Relaxed structures: TiAl

Films of TiAl with (010) faces were cut to different thicknesses. Each has the bulk's composition, and bare surfaces. Indices refer to the conventional cell of the ordered crystal (C2/m). On the hexagonal axes of the simpler crystal in which Al and Ti aren't told apart, (010) is of the type {11-20}. The in-plane lattice was held at the bulk's, and all atoms relaxed.

TiAl (C2/m), relaxed in PBEsol:
{"group": "C2/m", "cell": {"a": 10.011, "b": 2.93, "c": 4.747, "beta": 114.26}, "sites": [["Al", "4i", 0.1262, 0, 0.4436], ["Ti", "4i", 0.1238, 0.5, 0.9308]]}

The (010) surface of TiAl (C2/m), 4.4 Å film, relaxed in PBEsol:
12
Lattice="9.1503 0.0003 0 -0.3269 4.7391 0 0 0 15.9282" pbc="T T F"
Al 5.698 1.068 6.526
Al 3.126 3.671 6.526
Ti 1.126 0.832 6.637
Ti 7.697 3.908 6.637
Ti 3.304 1.287 7.964
Al 7.919 1.553 7.964
Al 0.904 3.186 7.964
Ti 5.52 3.452 7.964
Ti 1.126 0.832 9.291
Ti 7.697 3.908 9.291
Al 5.698 1.068 9.402
Al 3.126 3.671 9.402

The (010) surface of TiAl (C2/m), 4.4 Å film, relaxed in r2SCAN:
12
Lattice="9.2016 0.003 0 -0.3273 4.7512 0 0 0 15.9282" pbc="T T F"
Al 5.776 1.072 6.53
Al 3.098 3.682 6.53
Ti 1.151 0.84 6.616
Ti 7.723 3.914 6.616
Ti 3.354 1.308 7.964
Al 7.99 1.559 7.964
Al 0.884 3.195 7.964
Ti 5.521 3.446 7.964
Ti 1.151 0.84 9.313
Ti 7.723 3.914 9.313
Al 5.776 1.072 9.398
Al 3.098 3.682 9.398

The (010) surface of TiAl (C2/m), 7.3 Å film, relaxed in PBEsol:
20
Lattice="9.1503 0.0003 0 -0.3269 4.7391 0 0 0 18.8565" pbc="T T F"
Al 5.684 1.002 6.534
Al 3.139 3.738 6.534
Ti 1.098 0.84 6.625
Ti 7.725 3.9 6.625
Ti 3.308 1.357 7.934
Ti 5.516 3.382 7.934
Al 7.9 1.54 7.952
Al 0.923 3.2 7.952
Ti 1.074 0.878 9.428
Al 5.659 0.959 9.428
Al 3.164 3.781 9.428
Ti 7.749 3.861 9.428
Ti 3.308 1.357 10.922
Al 7.9 1.54 10.904
Al 0.923 3.2 10.904
Ti 5.516 3.382 10.922
Ti 1.098 0.84 12.231
Ti 7.725 3.9 12.231
Al 5.684 1.002 12.322
Al 3.139 3.738 12.322

The (010) surface of TiAl (C2/m), 7.3 Å film, relaxed in r2SCAN:
20
Lattice="9.2016 0.003 0 -0.3273 4.7512 0 0 0 18.8565" pbc="T T F"
Al 5.729 0.995 6.541
Al 3.145 3.759 6.541
Ti 1.115 0.845 6.59
Ti 7.759 3.909 6.59
Ti 3.342 1.377 7.936
Al 7.952 1.544 7.934
Al 0.922 3.21 7.934
Ti 5.532 3.378 7.936
Ti 1.082 0.891 9.428
Al 5.716 0.952 9.428
Al 3.159 3.802 9.428
Ti 7.792 3.863 9.428
Ti 3.342 1.377 10.92
Al 7.952 1.544 10.922
Al 0.922 3.21 10.922
Ti 5.532 3.378 10.92
Ti 1.115 0.845 12.266
Al 5.729 0.995 12.316
Al 3.145 3.759 12.316
Ti 7.759 3.909 12.266

The (010) surface of TiAl (C2/m), 10.2 Å film, relaxed in PBEsol:
28
Lattice="9.1503 0.0003 0 -0.3269 4.7391 0 0 0 21.7847" pbc="T T F"
Al 5.68 0.98 6.545
Al 3.143 3.76 6.545
Ti 1.109 0.837 6.642
Ti 7.715 3.903 6.642
Ti 3.317 1.389 7.947
Al 7.902 1.539 7.931
Al 0.922 3.2 7.931
Ti 5.507 3.351 7.947
Ti 1.078 0.898 9.403
Al 5.669 0.917 9.431
Al 3.154 3.822 9.431
Ti 7.746 3.842 9.403
Ti 3.34 1.416 10.892
Al 7.898 1.51 10.892
Al 0.925 3.23 10.892
Ti 5.484 3.323 10.892
Ti 1.078 0.898 12.382
Al 5.669 0.917 12.354
Al 3.154 3.822 12.354
Ti 7.746 3.842 12.382
Ti 3.317 1.389 13.838
Ti 5.507 3.351 13.838
Al 7.902 1.539 13.853
Al 0.922 3.2 13.853
Ti 1.109 0.837 15.143
Ti 7.715 3.903 15.143
Al 5.68 0.98 15.24
Al 3.143 3.76 15.24

The (010) surface of TiAl (C2/m), 10.2 Å film, relaxed in r2SCAN:
28
Lattice="9.2016 0.003 0 -0.3273 4.7512 0 0 0 21.7847" pbc="T T F"
Al 5.726 0.98 6.541
Al 3.148 3.775 6.541
Ti 1.126 0.844 6.594
Ti 7.748 3.91 6.594
Ti 3.35 1.399 7.936
Al 7.954 1.541 7.905
Al 0.92 3.214 7.905
Ti 5.525 3.355 7.936
Ti 1.083 0.909 9.394
Al 5.718 0.921 9.423
Al 3.156 3.834 9.423
Ti 7.791 3.845 9.394
Ti 3.364 1.42 10.892
Al 7.94 1.513 10.892
Al 0.935 3.242 10.892
Ti 5.51 3.334 10.892
Ti 1.083 0.909 12.391
Al 5.718 0.921 12.362
Al 3.156 3.834 12.362
Ti 7.791 3.845 12.391
Ti 3.35 1.399 13.849
Ti 5.525 3.355 13.849
Al 7.954 1.541 13.879
Al 0.92 3.214 13.879
Ti 1.126 0.844 15.191
Al 5.726 0.98 15.243
Al 3.148 3.775 15.243
Ti 7.748 3.91 15.191

The (010) surface of TiAl (C2/m), 13.2 Å film, relaxed in PBEsol:
36
Lattice="9.1503 0.0003 0 -0.3269 4.7391 0 0 0 24.7129" pbc="T T F"
Al 5.682 0.974 6.529
Al 3.142 3.765 6.529
Ti 1.108 0.841 6.628
Ti 7.716 3.899 6.628
Ti 3.316 1.392 7.935
Al 7.902 1.535 7.933
Al 0.922 3.204 7.933
Ti 5.507 3.347 7.935
Ti 1.08 0.896 9.401
Al 5.666 0.908 9.42
Al 3.157 3.831 9.42
Ti 7.744 3.843 9.401
Ti 3.344 1.429 10.894
Al 7.896 1.508 10.876
Al 0.928 3.231 10.876
Ti 5.48 3.31 10.894
Ti 1.072 0.917 12.356
Al 5.683 0.89 12.356
Al 3.14 3.849 12.356
Ti 7.752 3.822 12.356
Ti 3.344 1.429 13.818
Al 7.896 1.508 13.837
Al 0.928 3.231 13.837
Ti 5.48 3.31 13.818
Ti 1.08 0.896 15.312
Al 5.666 0.908 15.293
Al 3.157 3.831 15.293
Ti 7.744 3.843 15.312
Ti 3.316 1.392 16.778
Al 7.902 1.535 16.78
Al 0.922 3.204 16.78
Ti 5.507 3.347 16.778
Ti 1.108 0.841 18.085
Ti 7.716 3.899 18.085
Al 5.682 0.974 18.183
Al 3.142 3.765 18.183

The (010) surface of TiAl (C2/m), 13.2 Å film, relaxed in r2SCAN:
36
Lattice="9.2016 0.003 0 -0.3273 4.7512 0 0 0 24.7129" pbc="T T F"
Al 5.726 0.972 6.517
Al 3.149 3.782 6.517
Ti 1.127 0.848 6.571
Ti 7.748 3.907 6.571
Ti 3.349 1.403 7.917
Al 7.953 1.536 7.896
Al 0.922 3.218 7.896
Ti 5.526 3.351 7.917
Ti 1.084 0.911 9.382
Al 5.714 0.913 9.403
Al 3.16 3.841 9.403
Ti 7.79 3.844 9.382
Ti 3.367 1.428 10.884
Al 7.935 1.506 10.866
Al 0.94 3.248 10.866
Ti 5.508 3.326 10.884
Ti 1.073 0.931 12.356
Al 5.723 0.898 12.356
Ti 7.802 3.823 12.356
Al 3.151 3.856 12.356
Ti 3.367 1.428 13.828
Al 7.935 1.506 13.847
Al 0.94 3.248 13.847
Ti 5.508 3.326 13.828
Ti 1.084 0.911 15.331
Al 5.714 0.913 15.31
Al 3.16 3.841 15.31
Ti 7.79 3.844 15.331
Ti 3.349 1.403 16.796
Al 7.953 1.536 16.817
Al 0.922 3.218 16.817
Ti 5.526 3.351 16.796
Ti 1.127 0.848 18.142
Ti 7.748 3.907 18.142
Al 5.726 0.972 18.196
Al 3.149 3.782 18.196
